Relaxed structures: Cs2PbHgCl6

A uniaxial stress strained Cs2PbHgCl6 along [111]. Positive strain is tensile. The atoms and the rest of the lattice relaxed, so that the only stress is the imposed one.

Cs2PbHgCl6 (Fm-3m), unstable to distortion according to a learned potential, relaxed in HSE06 (VASP):
{"group": "Fm-3m", "cell": {"a": 11.028}, "sites": [["Cl", "24e", 0, 0, 0.2575], ["Cs", "8c", 0.25, 0.25, 0.25], ["Hg", "4b", 0, 0, 0.5], ["Pb", "4a", 0, 0, 0]]}

Cs2PbHgCl6 (Fm-3m), unstable to distortion according to a learned potential, relaxed in PBEsol (GPAW):
{"group": "Fm-3m", "cell": {"a": 10.866}, "sites": [["Cl", "24e", 0, 0, 0.257], ["Cs", "8c", 0.25, 0.25, 0.25], ["Hg", "4b", 0, 0, 0.5], ["Pb", "4a", 0, 0, 0]]}

Cs2PbHgCl6 (Fm-3m), unstable to distortion according to a learned potential, relaxed in r2SCAN (VASP):
{"group": "Fm-3m", "cell": {"a": 10.98}, "sites": [["Cl", "24e", 0, 0, 0.2572], ["Cs", "8c", 0.25, 0.25, 0.25], ["Hg", "4b", 0, 0, 0.5], ["Pb", "4a", 0, 0, 0]]}

Cs2PbHgCl6 (Fm-3m), -1.2% uniaxial strain along [111], relaxed in HSE06 (VASP):
{"group": "R-3m", "cell": {"a": 7.832, "c": 18.871}, "sites": [["Cl", "18h", 0.0104, 0.5052, 0.2477], ["Cs", "6c", 0, 0, 0.2508], ["Hg", "3b", 0, 0, 0.5], ["Pb", "3a", 0, 0, 0]]}

Cs2PbHgCl6 (Fm-3m), -1.2% uniaxial strain along [111], relaxed in PBEsol (GPAW):
{"group": "R-3m", "cell": {"a": 7.72, "c": 18.595}, "sites": [["Cl", "18h", 0.0096, 0.5048, 0.2479], ["Cs", "6c", 0, 0, 0.2507], ["Hg", "3b", 0, 0, 0.5], ["Pb", "3a", 0, 0, 0]]}

Cs2PbHgCl6 (Fm-3m), -1.2% uniaxial strain along [111], relaxed in r2SCAN (VASP):
{"group": "R-3m", "cell": {"a": 7.8, "c": 18.789}, "sites": [["Cl", "18h", 0.01, 0.505, 0.2478], ["Cs", "6c", 0, 0, 0.2505], ["Hg", "3b", 0, 0, 0.5], ["Pb", "3a", 0, 0, 0]]}

Cs2PbHgCl6 (Fm-3m), -2.4% uniaxial strain along [111], relaxed in HSE06 (VASP):
{"group": "R-3m", "cell": {"a": 7.867, "c": 18.642}, "sites": [["Cl", "18h", 0.0107, 0.5054, 0.2479], ["Cs", "6c", 0, 0, 0.2512], ["Hg", "3b", 0, 0, 0.5], ["Pb", "3a", 0, 0, 0]]}

Cs2PbHgCl6 (Fm-3m), -2.4% uniaxial strain along [111], relaxed in PBEsol (GPAW):
{"group": "R-3m", "cell": {"a": 7.757, "c": 18.369}, "sites": [["Cl", "18h", 0.01, 0.505, 0.248], ["Cs", "6c", 0, 0, 0.2511], ["Hg", "3b", 0, 0, 0.5], ["Pb", "3a", 0, 0, 0]]}

Cs2PbHgCl6 (Fm-3m), -2.4% uniaxial strain along [111], relaxed in r2SCAN (VASP):
{"group": "R-3m", "cell": {"a": 7.836, "c": 18.561}, "sites": [["Cl", "18h", 0.0103, 0.5051, 0.248], ["Cs", "6c", 0, 0, 0.2509], ["Hg", "3b", 0, 0, 0.5], ["Pb", "3a", 0, 0, 0]]}

Cs2PbHgCl6 (Fm-3m), -3.6% uniaxial strain along [111], relaxed in HSE06 (VASP):
{"group": "R-3m", "cell": {"a": 7.903, "c": 18.413}, "sites": [["Cl", "18h", 0.011, 0.5055, 0.2481], ["Cs", "6c", 0, 0, 0.2516], ["Hg", "3b", 0, 0, 0.5], ["Pb", "3a", 0, 0, 0]]}

Cs2PbHgCl6 (Fm-3m), -3.6% uniaxial strain along [111], relaxed in PBEsol (GPAW):
{"group": "R-3m", "cell": {"a": 7.795, "c": 18.143}, "sites": [["Cl", "18h", 0.0103, 0.5051, 0.2482], ["Cs", "6c", 0, 0, 0.2516], ["Hg", "3b", 0, 0, 0.5], ["Pb", "3a", 0, 0, 0]]}

Cs2PbHgCl6 (Fm-3m), -3.6% uniaxial strain along [111], relaxed in r2SCAN (VASP):
{"group": "R-3m", "cell": {"a": 7.873, "c": 18.333}, "sites": [["Cl", "18h", 0.0105, 0.5053, 0.2481], ["Cs", "6c", 0, 0, 0.2512], ["Hg", "3b", 0, 0, 0.5], ["Pb", "3a", 0, 0, 0]]}

Cs2PbHgCl6 (Fm-3m), -3.6% uniaxial strain along [111], other dimensions held, relaxed in HSE06 (VASP):
{"group": "R-3m", "cell": {"a": 7.798, "c": 18.413}, "sites": [["Cl", "18h", 0.0105, 0.5053, 0.248], ["Cs", "6c", 0, 0, 0.251], ["Hg", "3b", 0, 0, 0.5], ["Pb", "3a", 0, 0, 0]]}

Cs2PbHgCl6 (Fm-3m), -3.6% uniaxial strain along [111], other dimensions held, relaxed in PBEsol (GPAW):
{"group": "R-3m", "cell": {"a": 7.683, "c": 18.143}, "sites": [["Cl", "18h", 0.0098, 0.5049, 0.2481], ["Cs", "6c", 0, 0, 0.251], ["Hg", "3b", 0, 0, 0.5], ["Pb", "3a", 0, 0, 0]]}

Cs2PbHgCl6 (Fm-3m), -3.6% uniaxial strain along [111], other dimensions held, relaxed in r2SCAN (VASP):
{"group": "R-3m", "cell": {"a": 7.764, "c": 18.333}, "sites": [["Cl", "18h", 0.0101, 0.5051, 0.2481], ["Cs", "6c", 0, 0, 0.2508], ["Hg", "3b", 0, 0, 0.5], ["Pb", "3a", 0, 0, 0]]}
